Computed properties of Ta4WC5 (I4/mmm)

The starting structure is that of TaC (Fm-3m), with 1/5 of the Ta replaced by W in one ordered arrangement.

Method
r2SCAN: meta-GGA DFT (our DFT code), gave the structure
PBEsol: plane-wave DFT (our DFT code), relaxed for itself
MACE-MPA-0: machine-learned potential, relaxed for itself

Computing times, on virtual CPUs of a shared AMD EPYC server
Method | k-points | One run
r2SCAN (our DFT code) | 9×9×9 | 61 s on 1 CPU
r2SCAN (VASP) | 9×9×9 | not given
PBEsol (our DFT code) | 9×9×9 | 35 s on 1 CPU
r2SCAN+SOC (our DFT code) | 9×9×9 | 56 s on 2 CPUs
MS0 (VASP) | 9×9×9 | not given
HSE06 (our DFT code) | 9×9×9 | 43 s on 8 CPUs
MACE-MPA-0 | n/a | under 1 s on 1 CPU
One run is the wall time to compute the 10-atom cell from scratch, at fixed geometry with those k-points, plus any analysis of its bands, orbitals and charges, which differs between methods.

The formation energy's elemental references include diamond-cubic C. The density of states is a broadened average over interpolated bands, and can be 20% or more from the value at the Fermi level itself.

Structure
data_Ta4WC5
_symmetry_space_group_name_H-M 'I4/mmm'
_symmetry_Int_Tables_number 139
_cell_length_a 3.143
_cell_length_b 3.143
_cell_length_c 22.19
_cell_angle_alpha 90
_cell_angle_beta 90
_cell_angle_gamma 90
loop_
_atom_site_label
_atom_site_fract_x
_atom_site_fract_y
_atom_site_fract_z
C1 0 0 0.0995
C2 0 0 0.3003
C3 0 0 0.5
Ta1 0 0 0.4011
Ta2 0 0 0.1998
W1 0 0 0

Properties
Property | r2SCAN | PBEsol | MACE-MPA-0
Formation energy (eV/atom) | −0.541 | −0.507 | −0.477
Volume per atom (Å³) | 10.96 | 10.79 | 11.04
Bulk modulus (GPa) | n/a | 353 | 390
Density of states at E_F (states/eV per atom) | 0.35 | 0.36 | n/a
Shear modulus (GPa) | n/a | 215 | 197
Debye temperature from elasticity (K) | n/a | 569 | 549

It has no band gap in r2SCAN, and the states at the Fermi level are mainly Ta d and W d. It has none in HSE06 either.

Experiment
A sample of this composition has been made, with a cell that fits Fm-3m (Demirskyi et al., 2023).

Stability
At 0 K, PBEsol finds no imaginary vibration at the zone centre, though MACE-MPA-0 finds it unstable, with imaginary vibration in a supercell of 40 atoms (down to 82i cm⁻¹).